Ca2ZnCu11Ge4 (I4/mmm)

This crystal was derived from CaCu6Si2 (P4/mmm) by replacing Si by Ge, then replacing 8.33% of the Cu by Zn in an ordered pattern.

The DFT code relaxed the cell in r2SCAN, with the DFT code's soft PAW datasets, plane waves to 500 eV, Gaussian smearing of 0.1 eV. A copy was also relaxed with the hybrid HSE06, PBEsol and the machine-learned potential PET-OMat-S.

Computing times, on virtual CPUs of a shared AMD EPYC server
Method | k-points | One run
r2SCAN | 5×5×5 | 1.9 min on 1 CPU
PBEsol | 5×5×5 | 67 s on 1 CPU
r2SCAN (second run) | 5×5×5 | 72 s on 1 CPU
HSE06 | 5×5×5 | 2.1 min on 12 CPUs
PET-OMat-S | n/a | under 1 s on 1 CPU
One run is the wall time to compute the 18-atom cell from scratch, at fixed geometry with those k-points, plus any analysis of its bands, orbitals and charges, which differs between methods.

HSE06 tends to make a metal's bands too wide and its moments too large, so a GGA is often nearer to measurement. The density of states is a broadened average over interpolated bands, and can be 20% or more from the value at the Fermi level itself.

The crystal is tetragonal (I4/mmm). Its primitive cell in extended XYZ format, in Å:
18
Lattice="-4.1192 4.1192 0 -4.1192 -4.1192 0 4.1192 0 7.8719" pbc="T T T"
Ge -2.06 -2.06 1.26
Ge -2.06 2.06 1.26
Ge -2.06 -2.06 6.612
Ge -2.06 2.06 6.612
Ca 0 0 0.016
Ca 0 0 7.856
Zn 0 0 3.936
Cu -4.119 0 3.936
Cu -2.06 -2.06 3.936
Cu -2.06 2.06 3.936
Cu -4.119 -2.027 2.522
Cu -4.119 2.027 2.522
Cu 0 2.092 5.35
Cu 0 -2.092 5.35
Cu -6.146 0 2.522
Cu -2.092 0 2.522
Cu 2.092 0 5.35
Cu -2.092 0 5.35

At 0 K, PBEsol finds no imaginary vibration at the zone centre.

Property | r2SCAN | HSE06 | PBEsol | PET-OMat-S
Formation energy (eV/atom) | −0.208 | −0.206 | −0.211 | −0.186
Volume per atom (Å³) | 14.84 | 15.32 | 14.60 | 15.26
Bulk modulus (GPa) | n/a | n/a | 105 | 92
Density of states within 0.4 eV of E_F (states/eV per atom) | 0.28 | 0.23 | 0.30 | n/a
Shear modulus (GPa) | n/a | n/a | 40 | 36

It has no band gap in r2SCAN. It has none in HSE06 either.